Relaxed structures: Fe2PtPd2Ni3

In Fe2PtPd2Ni3, every Fe atom was replaced by Mn, Co or Ru. Each began in the structure of Fe2PtPd2Ni3, and the atoms and the lattice relaxed within its symmetry.

Fe2PtPd2Ni3 (Pmm2), spin-polarized, relaxed in PBEsol (VASP):
{"group": "Pmm2", "cell": {"a": 3.633, "b": 3.698, "c": 7.407}, "sites": [["Fe", "1a", 0, 0, 0.4992], ["Fe", "1a", 0, 0, 0.9997], ["Ni", "1b", 0, 0.5, 0.261], ["Ni", "1b", 0, 0.5, 0.7392], ["Ni", "1d", 0.5, 0.5, 0.4998], ["Pd", "1c", 0.5, 0, 0.2598], ["Pd", "1d", 0.5, 0.5, 0.0015], ["Pt", "1c", 0.5, 0, 0.7399]]}

Fe2PtPd2Ni3 (Pmm2), spin-polarized, relaxed in r2SCAN (VASP):
{"group": "Pmm2", "cell": {"a": 3.655, "b": 3.742, "c": 7.478}, "sites": [["Fe", "1a", 0, 0, 0.4995], ["Fe", "1a", 0, 0, 0.9992], ["Ni", "1b", 0, 0.5, 0.2621], ["Ni", "1b", 0, 0.5, 0.7386], ["Ni", "1d", 0.5, 0.5, 0.4999], ["Pd", "1c", 0.5, 0, 0.2603], ["Pd", "1d", 0.5, 0.5, 0.0013], ["Pt", "1c", 0.5, 0, 0.7391]]}

Ru2PtPd2Ni3 (Pmm2), relaxed in r2SCAN (VASP):
{"group": "Pmm2", "cell": {"a": 3.656, "b": 3.791, "c": 7.525}, "sites": [["Ni", "1c", 0.5, 0, 0.2559], ["Ni", "1c", 0.5, 0, 0.7435], ["Ni", "1d", 0.5, 0.5, 0.4983], ["Pd", "1b", 0, 0.5, 0.742], ["Pd", "1d", 0.5, 0.5, 0.9998], ["Pt", "1b", 0, 0.5, 0.259], ["Ru", "1a", 0, 0, 0.0012], ["Ru", "1a", 0, 0, 0.5003]]}

Ru2PtPd2Ni3 (Pmm2), held on the lattice of Fe2PtPd2Ni3, relaxed in PBEsol (VASP):
{"group": "Pmm2", "cell": {"a": 3.633, "b": 3.698, "c": 7.407}, "sites": [["Ni", "1b", 0, 0.5, 0.2576], ["Ni", "1b", 0, 0.5, 0.743], ["Ni", "1d", 0.5, 0.5, 0.5011], ["Pd", "1c", 0.5, 0, 0.2562], ["Pd", "1d", 0.5, 0.5, 0.0006], ["Pt", "1c", 0.5, 0, 0.7428], ["Ru", "1a", 0, 0, 0.4992], ["Ru", "1a", 0, 0, 0.9995]]}
